Trigonal Cu4Sc3GaO8 from first principles

Cu4Sc3GaO8 was built from Cu4In3GaO8 (P-3m1; itself made from CuInO2 by substitution) by replacing In by Sc.

How was it computed?
PBEsol: plane-wave DFT (Quantum ESPRESSO), gave the structure
BLYP+U: plane-wave DFT (VASP; U = 4 eV on Cu d), at the PBEsol geometry
PBE+U: local-orbital DFT (SIESTA; U = 4.5 eV on Cu 3d), at the PBEsol geometry

Computing times, on virtual CPUs of a shared server
Method | k-points | One run
PBEsol (Quantum ESPRESSO) | 9×9×1 | 2.9 min on 6 CPUs
BLYP+U (VASP) | 9×9×1 | not given
PBE+U (SIESTA) | 9×9×1 | not given
One run is the wall time to compute the 16-atom cell from scratch, at fixed geometry with those k-points, plus any analysis of its bands, orbitals and charges, which differs between methods.

Where are the atoms?
The crystal is trigonal (P-3m1). Its primitive cell in POSCAR format:
Cu4Sc3GaO8
1.0
-3.142 0 0
1.571 -2.7211 0
0 0 22.6814
O Cu Ga Sc
8 4 1 3
Direct
0.3333 0.6667 0.7941
0.6667 0.3333 0.0456
0.3333 0.6667 0.9544
0.6667 0.3333 0.2059
0.3333 0.6667 0.2972
0.6667 0.3333 0.5419
0.3333 0.6667 0.4581
0.6667 0.3333 0.7028
0.6667 0.3333 0.1258
0.3333 0.6667 0.8742
0.6667 0.3333 0.6228
0.3333 0.6667 0.3772
0 0 0.5
0 0 0.7485
0 0 0
0 0 0.2515

What does the calculation predict?
Property | Method and value
Band gap (eV) | PBEsol gives 1.04, BLYP+U gives 1.47, PBE+U gives 1.25
Formation energy (eV/atom) | PBEsol gives −2.150
Volume per atom (Å³) | PBEsol gives 12.12
Harmonic-mean electron mass (m_e) | BLYP+U gives 0.584

In PBEsol the gap is indirect; the valence edge is mainly Cu d; the conduction edge is mainly Ga s, O s and Cu d.

What is known of its stability?
At 0 K, the machine-learned potential MACE-MPA-0 finds no imaginary vibration in a supercell of 64 atoms.